Crystal record: Mn4Co4SiGe3 (Pm)

This crystal was built from MnCoSi (Pnma) by replacing 75% of the Si by Ge in an ordered pattern.

The geometry is from r2SCAN (VASP, 500 eV cutoff) under symmetry constraints. Values from PBEsol (VASP) and the machine-learned potential PET-OMat-S follow a separate relaxation.

Computing times, on virtual CPUs of a shared AMD EPYC server
Method | k-points | One run
r2SCAN (VASP) | 6×9×5 | 12 min on 16 CPUs
PBEsol (VASP) | 6×9×5 | 3.8 min on 16 CPUs
PET-OMat-S | n/a | under 1 s on 1 CPU
One run is the wall time to compute the 12-atom cell from scratch, at fixed geometry with those k-points, plus any analysis of its bands, orbitals and charges, which differs between methods.

r2SCAN tends to overstate a metal's moments. The formation energy's elemental references include antiferromagnetic fcc Mn. The spins were started parallel, and another order may lie lower. The k-mesh alone can make changes of about 3% in the density of states, so its trend here is hardly resolved. A review of the runs doubts the density of states, as the average over energy may be far from the value at the Fermi level itself, and can even change the other way.

The crystal is monoclinic, Pm (No. 6), with a = 5.882 Å, b = 3.788 Å, c = 6.865 Å, β = 90.2°. Its sites are Ge 1b (0.771, 1/2, 0.622), 1a (0.229, 0, 0.381), 1a (0.728, 0, 0.118); Si 1b (0.276, 1/2, 0.880); Mn 1b (0.517, 1/2, 0.308), 1a (0.481, 0, 0.696), 1a (0.993, 0, 0.809), 1b (0.020, 1/2, 0.186); Co 1b (0.652, 1/2, 0.941), 1a (0.333, 0, 0.052), 1a (0.839, 0, 0.442), 1b (0.163, 1/2, 0.565).

Property | Method and value
Formation energy (eV/atom) | r2SCAN gives −0.314, PBEsol gives −0.285, PET-OMat-S gives −0.282
Spin moment per atom (μB) | r2SCAN gives 1.33, PBEsol gives 1.18
Volume per atom (Å³) | r2SCAN gives 12.75, PBEsol gives 12.14, PET-OMat-S gives 12.69
Bulk modulus (GPa) | PET-OMat-S gives 152

It has no band gap in r2SCAN, and the states at the Fermi level are mainly Co d and Mn d.

At 0 K, PET-OMat-S finds no imaginary vibration in a supercell of 24 atoms.